Computed properties of Cr3NiO6 (R3)

This crystal was built from Ti3NiO6 (R3; itself made from MnNiO3 by substitution) by replacing Ti by Cr.

How was it computed?
PBE: plane-wave DFT (VASP), gave the structure
CHGNet 0.3.0: machine-learned potential, relaxed for itself

Computing times, on virtual CPUs of a shared server
Method | k-points | One run
PBE (VASP) | 7×7×7 | 3.8 min on 4 CPUs
CHGNet 0.3.0 | n/a | under 1 s on 1 CPU
One run is the wall time to compute the 10-atom cell from scratch, at fixed geometry with those k-points, plus any analysis of its bands, orbitals and charges, which differs between methods.

In a related crystal, the spin moment per atom still moved on a denser k-mesh. PBE often misses the gap of magnetic compounds like this one. Bulk Cr3NiO6 was computed with parallel spins. At its relaxed geometry under PBE, the lower of two antiparallel starts ends about 35 meV per magnetic atom lower, so the moment, gap and stability given are not the ground state's.

Where are the atoms?
{"space_group": "R3 (No. 146, hexagonal axes)", "abc_angstrom": [4.987, 4.987, 13.642], "angles": [90, 90, 120], "sites": [["O", "9b", 0.3613, 0.3223, 0.0844], ["O", "9b", 0.0022, 0.3133, 0.2478], ["Cr", "3a", 0, 0, 0.8488], ["Cr", "3a", 0, 0, 0.153], ["Cr", "3a", 0, 0, 0.6509], ["Ni", "3a", 0, 0, 0.3507]]}

What does the calculation predict?
Method | Formation energy (eV/atom) | Spin moment per atom (μB) | Volume per atom (Å³) | Bulk modulus (GPa)
PBE | −1.681 | 1.00 | 9.79 | n/a
CHGNet 0.3.0 | n/a | n/a | 10.10 | 137

It has no band gap in PBE, and the states at the Fermi level are mainly Cr d.

What is known of its stability?
At 0 K, CHGNet 0.3.0 finds no imaginary vibration in a supercell of 80 atoms.